Crystal record: Co3PtGeSi3 (R3)

The starting structure is that of CoSi (P2_13), with 1/4 of the Co replaced by Pt and 1/4 of the Si replaced by Ge in one ordered arrangement.

We optimised the atoms and lattice with plane-wave PBE, keeping the symmetry. For comparison we relaxed it with the machine-learned potential MACE-MPA-0.

Computing times, on virtual CPUs of a shared Intel Xeon (Granite Rapids) server
Method | k-points | One run
PBE | 8×8×8 | 40 s on 4 CPUs
r2SCAN | 8×8×8 | 4.3 min on 1 CPU
MACE-MPA-0 | n/a | under 1 s on 1 CPU
One run is the wall time to compute the 8-atom cell from scratch, at fixed geometry with those k-points, plus any analysis of its bands, orbitals and charges, which differs between methods.

The density of states is a broadened average over interpolated bands, and can be 20% or more from the value at the Fermi level itself. The properties listed below are for a state with no moment on Co.

The crystal is trigonal, R3 (No. 146, hexagonal axes), with a = 6.463 Å, c = 8.094 Å. Its sites are Si 9b (0.0728, 0.4370, 0.272); Co 9b (0.3083, 0.4035, 0.054); Ge 3a (0, 0, 0.170); Pt 3a (0, 0, 0.853).

At 0 K, PBE finds no imaginary vibration at the zone centre.

Property | PBE | MACE-MPA-0
Formation energy (eV/atom) | −0.402 | −0.433
Bulk modulus (GPa) | n/a | 208
Density of states within 0.4 eV of E_F (states/eV per atom) | 0.40 | n/a